Crystal record: TaV5Se4 (Cmmm)

This crystal was built from Nb3Se2 (I4/mmm) by replacing Nb by Ta, then replacing 83.3% of the Ta by V in an ordered pattern.

How was it computed?
The geometry is from r2SCAN+rVV10 (our DFT code, 500 eV cutoff) under symmetry constraints. Single-point runs followed with the hybrid HISS (our DFT code) and LDA (VASP). Values from rVV10 (our DFT code) follow a separate relaxation.

Computing times, on virtual CPUs of a shared Intel Xeon server
Method | k-points | One run
r2SCAN+rVV10 (our DFT code) | 6×6×6 | 74 s on 1 CPU
rVV10 (our DFT code) | 6×6×6 | 80 s on 1 CPU
LDA (VASP) | 6×6×6 | not given
HISS (our DFT code) | 6×6×6 | 1.9 min on 8 CPUs
PBEsol+DMFT (w2dynamics) | 8×8×8 | not given
One run is the wall time to compute the 10-atom cell from scratch, at fixed geometry with those k-points, plus any analysis of its bands, orbitals and charges, which differs between methods. DMFT's k-points and times are for primitive cells, which can have fewer atoms, and one run covers its bands and all the iterations of its loop.

HISS tends to make a metal's bands too wide and its moments too large, so a GGA is often nearer to measurement. HISS is a doubly range-separated hybrid on PBE, with exact exchange only at middle range. The density of states is a broadened average over interpolated bands, and can be 20% or more from the value at the Fermi level itself.

Where are the atoms?
Orthorhombic, Cmmm (No. 65), with a = 4.518 Å, b = 16.553 Å, c = 4.517 Å
Se 4i (0, 0.1575, 0), 4j (0, 0.3380, 1/2)
V 2a (0, 0, 0), 4i (0, 0.4099, 0), 4j (0, 0.0901, 1/2)
Ta 2c (0, 1/2, 1/2)

What is known of its stability?
At 0 K, r2SCAN+rVV10 finds no imaginary vibration at the zone centre. Its r2SCAN+rVV10 energy of mixing from Ta3Se2 and V3Se2 in the I4/mmm structure is +14 meV/atom.

What does the calculation predict?
Property | Method and value
Formation energy (eV/atom) | r2SCAN+rVV10 gives −0.593, rVV10 gives −0.437
Volume per atom (Å³) | r2SCAN+rVV10 gives 16.89, rVV10 gives 17.61
Bulk modulus (GPa) | rVV10 gives 71
Density of states within 0.4 eV of E_F (states/eV per atom) | r2SCAN+rVV10 gives 0.80, HISS gives 0.50, rVV10 gives 0.88, LDA gives 0.87
Shear modulus (GPa) | rVV10 gives 36

It has no band gap in r2SCAN+rVV10, and the states at the Fermi level are mainly V d. It has none in HISS either. Dynamical mean-field theory (PBEsol+DMFT in w2dynamics; U = 4.9 eV and J = 0.64 eV on V d; a static U of 3 eV on Se p) describes the paramagnet at 600 K. Such results depend on U and J, and some true Mott insulators stay metals. The paramagnet is a Fermi liquid. It has a mass enhancement of 1.3 and no large unscreened d moment.